Relaxed structures: Y2Sc2AlN5

In Y2Sc2AlN5, every Y atom was replaced by Ga, In, La or Bi. Each began in the structure of Y2Sc2AlN5, and the atoms and the lattice relaxed within its symmetry.

Y2Sc2AlN5 (R3m), relaxed in r2SCAN (our DFT code):
{"group": "R3m", "cell": {"a": 3.248, "c": 39.55}, "sites": [["Al", "3a", 0, 0, 0.1968], ["N", "3a", 0, 0, 0.1034], ["N", "3a", 0, 0, 0.298], ["N", "3a", 0, 0, 0.5017], ["N", "3a", 0, 0, 0.705], ["N", "3a", 0, 0, 0.8914], ["Sc", "3a", 0, 0, 0.4044], ["Sc", "3a", 0, 0, 0.8029], ["Y", "3a", 0, 0, 0.0017], ["Y", "3a", 0, 0, 0.5946]]}

Y2Sc2AlN5 (R3m), relaxed in BEEF-vdW (VASP):
{"group": "R3m", "cell": {"a": 3.265, "c": 39.709}, "sites": [["Al", "3a", 0, 0, 0.1969], ["N", "3a", 0, 0, 0.1033], ["N", "3a", 0, 0, 0.298], ["N", "3a", 0, 0, 0.5017], ["N", "3a", 0, 0, 0.7048], ["N", "3a", 0, 0, 0.8915], ["Sc", "3a", 0, 0, 0.4044], ["Sc", "3a", 0, 0, 0.8029], ["Y", "3a", 0, 0, 0.0017], ["Y", "3a", 0, 0, 0.5947]]}

Ga2Sc2AlN5 (R3m), relaxed in r2SCAN (our DFT code):
{"group": "R3m", "cell": {"a": 3.048, "c": 37.127}, "sites": [["Al", "3a", 0, 0, 0.7978], ["Ga", "3a", 0, 0, 0.002], ["Ga", "3a", 0, 0, 0.4007], ["N", "3a", 0, 0, 0.1007], ["N", "3a", 0, 0, 0.3037], ["N", "3a", 0, 0, 0.4949], ["N", "3a", 0, 0, 0.7017], ["N", "3a", 0, 0, 0.8996], ["Sc", "3a", 0, 0, 0.1971], ["Sc", "3a", 0, 0, 0.6018]]}

Ga2Sc2AlN5 (R3m), relaxed in BEEF-vdW (VASP):
{"group": "R3m", "cell": {"a": 3.077, "c": 37.453}, "sites": [["Al", "3a", 0, 0, 0.2019], ["Ga", "3a", 0, 0, 0.5992], ["Ga", "3a", 0, 0, 0.9982], ["N", "3a", 0, 0, 0.1005], ["N", "3a", 0, 0, 0.2984], ["N", "3a", 0, 0, 0.5049], ["N", "3a", 0, 0, 0.6968], ["N", "3a", 0, 0, 0.8987], ["Sc", "3a", 0, 0, 0.3985], ["Sc", "3a", 0, 0, 0.8029]]}

Ga2Sc2AlN5 (R3m), relaxed in HSE06 (our DFT code):
{"group": "R3m", "cell": {"a": 3.043, "c": 37.031}, "sites": [["Al", "3a", 0, 0, 0.2022], ["Ga", "3a", 0, 0, 0.5992], ["Ga", "3a", 0, 0, 0.9979], ["N", "3a", 0, 0, 0.1004], ["N", "3a", 0, 0, 0.2983], ["N", "3a", 0, 0, 0.505], ["N", "3a", 0, 0, 0.6964], ["N", "3a", 0, 0, 0.8993], ["Sc", "3a", 0, 0, 0.3983], ["Sc", "3a", 0, 0, 0.8029]]}

In2Sc2AlN5 (R3m), relaxed in BEEF-vdW (VASP):
{"group": "R3m", "cell": {"a": 3.198, "c": 39.168}, "sites": [["Al", "3a", 0, 0, 0.198], ["In", "3a", 0, 0, 0.0011], ["In", "3a", 0, 0, 0.5965], ["N", "3a", 0, 0, 0.1024], ["N", "3a", 0, 0, 0.2986], ["N", "3a", 0, 0, 0.5024], ["N", "3a", 0, 0, 0.7034], ["N", "3a", 0, 0, 0.8925], ["Sc", "3a", 0, 0, 0.4025], ["Sc", "3a", 0, 0, 0.8027]]}

In2Sc2AlN5 (R3m), relaxed in HSE06 (our DFT code):
{"group": "R3m", "cell": {"a": 3.162, "c": 38.664}, "sites": [["Al", "3a", 0, 0, 0.1984], ["In", "3a", 0, 0, 0.0007], ["In", "3a", 0, 0, 0.5966], ["N", "3a", 0, 0, 0.1023], ["N", "3a", 0, 0, 0.2985], ["N", "3a", 0, 0, 0.5026], ["N", "3a", 0, 0, 0.7027], ["N", "3a", 0, 0, 0.8934], ["Sc", "3a", 0, 0, 0.4021], ["Sc", "3a", 0, 0, 0.8027]]}

La2Sc2AlN5 (R3m), relaxed in PBEsol (our DFT code):
{"group": "R3m", "cell": {"a": 3.315, "c": 41.196}, "sites": [["Al", "3a", 0, 0, 0.1935], ["La", "3a", 0, 0, 0.0052], ["La", "3a", 0, 0, 0.5921], ["N", "3a", 0, 0, 0.1049], ["N", "3a", 0, 0, 0.2977], ["N", "3a", 0, 0, 0.4988], ["N", "3a", 0, 0, 0.7107], ["N", "3a", 0, 0, 0.8854], ["Sc", "3a", 0, 0, 0.4086], ["Sc", "3a", 0, 0, 0.8031]]}

La2Sc2AlN5 (R3m), relaxed in BEEF-vdW (VASP):
{"group": "R3m", "cell": {"a": 3.364, "c": 41.597}, "sites": [["Al", "3a", 0, 0, 0.1938], ["La", "3a", 0, 0, 0.0051], ["La", "3a", 0, 0, 0.5923], ["N", "3a", 0, 0, 0.1047], ["N", "3a", 0, 0, 0.2976], ["N", "3a", 0, 0, 0.499], ["N", "3a", 0, 0, 0.7102], ["N", "3a", 0, 0, 0.8856], ["Sc", "3a", 0, 0, 0.4085], ["Sc", "3a", 0, 0, 0.8033]]}

La2Sc2AlN5 (R3m), relaxed in HSE06 (our DFT code):
{"group": "R3m", "cell": {"a": 3.338, "c": 41.253}, "sites": [["Al", "3a", 0, 0, 0.8063], ["La", "3a", 0, 0, 0.4078], ["La", "3a", 0, 0, 0.9951], ["N", "3a", 0, 0, 0.114], ["N", "3a", 0, 0, 0.2899], ["N", "3a", 0, 0, 0.5009], ["N", "3a", 0, 0, 0.7024], ["N", "3a", 0, 0, 0.8952], ["Sc", "3a", 0, 0, 0.1968], ["Sc", "3a", 0, 0, 0.5917]]}

Bi2Sc2AlN5 (R3m), unstable to distortion according to a learned potential, relaxed in PBEsol (our DFT code):
{"group": "R3m", "cell": {"a": 3.25, "c": 41.258}, "sites": [["Al", "3a", 0, 0, 0.806], ["Bi", "3a", 0, 0, 0.4059], ["Bi", "3a", 0, 0, 0.9953], ["N", "3a", 0, 0, 0.1161], ["N", "3a", 0, 0, 0.289], ["N", "3a", 0, 0, 0.5011], ["N", "3a", 0, 0, 0.7018], ["N", "3a", 0, 0, 0.8956], ["Sc", "3a", 0, 0, 0.197], ["Sc", "3a", 0, 0, 0.5922]]}

Bi2Sc2AlN5 (R3m), unstable to distortion according to a learned potential, relaxed in BEEF-vdW (VASP):
{"group": "R3m", "cell": {"a": 3.298, "c": 41.89}, "sites": [["Al", "3a", 0, 0, 0.1946], ["Bi", "3a", 0, 0, 0.0056], ["Bi", "3a", 0, 0, 0.5949], ["N", "3a", 0, 0, 0.1038], ["N", "3a", 0, 0, 0.2978], ["N", "3a", 0, 0, 0.498], ["N", "3a", 0, 0, 0.7106], ["N", "3a", 0, 0, 0.8825], ["Sc", "3a", 0, 0, 0.4086], ["Sc", "3a", 0, 0, 0.8037]]}

Bi2Sc2AlN5 (R3m), unstable to distortion according to a learned potential, relaxed in HSE06 (our DFT code):
{"group": "R3m", "cell": {"a": 3.26, "c": 41.245}, "sites": [["Al", "3a", 0, 0, 0.8054], ["Bi", "3a", 0, 0, 0.4057], ["Bi", "3a", 0, 0, 0.9953], ["N", "3a", 0, 0, 0.1155], ["N", "3a", 0, 0, 0.29], ["N", "3a", 0, 0, 0.501], ["N", "3a", 0, 0, 0.7021], ["N", "3a", 0, 0, 0.896], ["Sc", "3a", 0, 0, 0.1966], ["Sc", "3a", 0, 0, 0.5923]]}

In2Sc2AlN5 (R3m), held on the lattice of Y2Sc2AlN5, relaxed in r2SCAN (our DFT code):
{"group": "R3m", "cell": {"a": 3.248, "c": 39.548}, "sites": [["Al", "3a", 0, 0, 0.1984], ["In", "3a", 0, 0, 0.0008], ["In", "3a", 0, 0, 0.5969], ["N", "3a", 0, 0, 0.1021], ["N", "3a", 0, 0, 0.2986], ["N", "3a", 0, 0, 0.5023], ["N", "3a", 0, 0, 0.7028], ["N", "3a", 0, 0, 0.8933], ["Sc", "3a", 0, 0, 0.4021], ["Sc", "3a", 0, 0, 0.8026]]}

In2Sc2AlN5 (R3m), held on the lattice of Y2Sc2AlN5, relaxed in PBEsol (our DFT code):
{"group": "R3m", "cell": {"a": 3.23, "c": 39.264}, "sites": [["Al", "3a", 0, 0, 0.8019], ["In", "3a", 0, 0, 0.4032], ["In", "3a", 0, 0, 0.9989], ["N", "3a", 0, 0, 0.107], ["N", "3a", 0, 0, 0.2968], ["N", "3a", 0, 0, 0.498], ["N", "3a", 0, 0, 0.7013], ["N", "3a", 0, 0, 0.8978], ["Sc", "3a", 0, 0, 0.1975], ["Sc", "3a", 0, 0, 0.5977]]}

In2Sc2AlN5 (R3m), held on the lattice of Y2Sc2AlN5, relaxed in BEEF-vdW (VASP):
{"group": "R3m", "cell": {"a": 3.266, "c": 39.707}, "sites": [["Al", "3a", 0, 0, 0.1981], ["In", "3a", 0, 0, 0.0012], ["In", "3a", 0, 0, 0.5967], ["N", "3a", 0, 0, 0.1023], ["N", "3a", 0, 0, 0.2987], ["N", "3a", 0, 0, 0.502], ["N", "3a", 0, 0, 0.7035], ["N", "3a", 0, 0, 0.8924], ["Sc", "3a", 0, 0, 0.4025], ["Sc", "3a", 0, 0, 0.8026]]}

In2Sc2AlN5 (R3m), held on the lattice of Y2Sc2AlN5, relaxed in HSE06 (our DFT code):
{"group": "R3m", "cell": {"a": 3.24, "c": 39.424}, "sites": [["Al", "3a", 0, 0, 0.1985], ["In", "3a", 0, 0, 0.0007], ["In", "3a", 0, 0, 0.5969], ["N", "3a", 0, 0, 0.1021], ["N", "3a", 0, 0, 0.2986], ["N", "3a", 0, 0, 0.5023], ["N", "3a", 0, 0, 0.7027], ["N", "3a", 0, 0, 0.8935], ["Sc", "3a", 0, 0, 0.402], ["Sc", "3a", 0, 0, 0.8026]]}
